Relaxed structures: ScInAlN3

In ScInAlN3, one Al atom in 6 was replaced by Zn or Sn. All runs used one cell of 36 atoms, in which the atoms and the lattice relaxed.

Zn substituting for Al in ScInAlN3 (Cc), 1 in 6, spin-polarized, relaxed in PBE:
36
Lattice="0.0194 5.9488 5.3209 -5.1479 -2.9741 5.3022 5.1816 -2.9713 5.336" pbc="T T T"
N -1.59 -1.093 3.209
N 1.562 -1.028 3.336
N 0.076 2.189 3.485
In -1.693 -1.031 5.416
Al 0.035 2.029 5.387
Sc 1.699 -1.023 5.462
N 3.582 -1.879 5.89
N -1.577 1.111 5.865
N 0.033 -2.191 6.026
N -3.598 -1.964 5.96
N 1.571 1.02 5.961
N 0.068 3.781 6.149
Sc -3.469 -1.953 8.087
Zn 0.052 -2.005 8.094
In 3.554 -1.925 8.097
Sc 1.715 1.049 8.094
In -1.672 1.072 8.069
Al 0.041 3.941 8.063
N -1.663 -1.033 8.531
N 3.595 1.869 8.538
N 1.694 -0.954 8.625
N -3.599 1.972 8.604
N 0.073 -3.889 8.812
N 0.06 2.181 8.795
Al 0.048 -3.94 10.716
In -1.64 -1.05 10.731
Sc 1.723 -1.023 10.724
Sc -3.459 1.95 10.724
In 3.523 1.926 10.743
Al 0.03 1.974 10.695
N -1.582 1.092 11.187
N 1.584 1.014 11.263
N 0.088 -2.177 11.445
Al 0.059 -2.012 13.356
In -1.648 1.039 13.393
Sc 1.725 1.027 13.392

Sn substituting for Al in ScInAlN3 (Cc), 1 in 6, relaxed in PBE:
36
Lattice="0.0118 5.9627 5.4156 -5.1662 -2.9811 5.4042 5.1831 -2.9773 5.4224" pbc="T T T"
N -1.604 -1.119 3.248
N 1.556 -1.009 3.342
N 0.065 2.182 3.561
In -1.719 -1.012 5.446
Sc 1.723 -1.002 5.442
Al 0.024 2.027 5.484
N 3.563 -1.873 5.997
N -1.593 1.12 5.99
N 0.066 -2.159 6.099
N -3.616 -1.975 6.079
N 1.548 1.002 6.09
N 0.072 3.783 6.254
Sc -3.528 -1.954 8.193
Sn 0.026 -2.015 8.188
In 3.55 -1.94 8.207
In -1.673 1.093 8.203
Sc 1.713 1.057 8.207
Al 0.031 3.937 8.175
N 3.586 1.858 8.692
N -1.717 -1.036 8.757
N -3.616 1.965 8.771
N 1.688 -0.949 8.868
N 0.083 2.179 8.947
N 0.063 -3.921 9.018
Al 0.023 -3.962 10.942
In 3.512 1.934 10.924
Sc -3.481 1.956 10.911
Al 0.035 1.998 10.851
In -1.684 -1.031 10.981
Sc 1.716 -1.006 10.994
N -1.588 1.133 11.394
N 1.563 1.033 11.512
N 0.077 -2.186 11.666
Al 0.038 -2.029 13.601
In -1.687 1.006 13.604
Sc 1.727 0.994 13.624
